Computed properties of Pb2FeSnO6 (P4/mmm)

Pb2FeSnO6 was modelled from Sr2FeSnO6 (P4/mmm) by replacing Sr by Pb.

How was it computed?
The geometry is from PBEsol (VASP, 520 eV cutoff) under symmetry constraints. Single-point runs followed with r2SCAN (VASP). Values from the machine-learned potential MACE-MPA-0 follow a separate relaxation.

Computing times, on virtual CPUs of a shared server
Method | k-points | One run
PBEsol (VASP) | 9×9×5 | 2.6 min on 4 CPUs
r2SCAN (VASP) | 9×9×5 | 10 min on 2 CPUs
MACE-MPA-0 | n/a | under 1 s on 1 CPU
One run is the wall time to compute the 10-atom cell from scratch, at fixed geometry with those k-points, plus any analysis of its bands, orbitals and charges, which differs between methods.

A machine-learned potential finds that this structure, once disturbed, distorts and gains at least 64 meV per atom. The density of states is a broadened average over interpolated bands, and can be 20% or more from the value at the Fermi level itself. The orbitals' densities at the program's own Fermi level add up to more than the PBEsol density of states. Two such values in three are over 10% too low, and some by half. PBEsol often misses the gap of magnetic compounds like this one. Bulk Pb2FeSnO6 was computed with parallel spins. At its relaxed geometry under PBEsol, one antiparallel start ends about 155 meV per magnetic atom higher, and no other order was tried.

Where are the atoms?
The crystal is tetragonal (P4/mmm). Its primitive cell in POSCAR format:
Pb2FeSnO6
1.0
3.9884 0 0
0 3.9884 0
0 0 7.8256
O Fe Pb Sn
6 1 2 1
Direct
0.5 0.5 0.7324
0.5 0.5 0.2676
0.5 0 0
0.5 0 0.5
0 0.5 0
0 0.5 0.5
0.5 0.5 0.5
0 0 0.7282
0 0 0.2718
0.5 0.5 0

What does the calculation predict?
Property | PBEsol | MACE-MPA-0 | r2SCAN
Formation energy (eV/atom) | −1.312 | n/a | n/a
Spin moment per atom (μB) | 0.34 | n/a | 0.40
Volume per atom (Å³) | 12.45 | 13.39 | n/a
Density of states at E_F (states/eV per atom) | 0.10 | n/a | 0.07

It has no band gap in PBEsol, and the states at the Fermi level are mainly Fe d and O p.

What is known of its stability?
At 0 K, MACE-MPA-0 finds it unstable, with imaginary vibration at the zone centre (down to 116i cm⁻¹).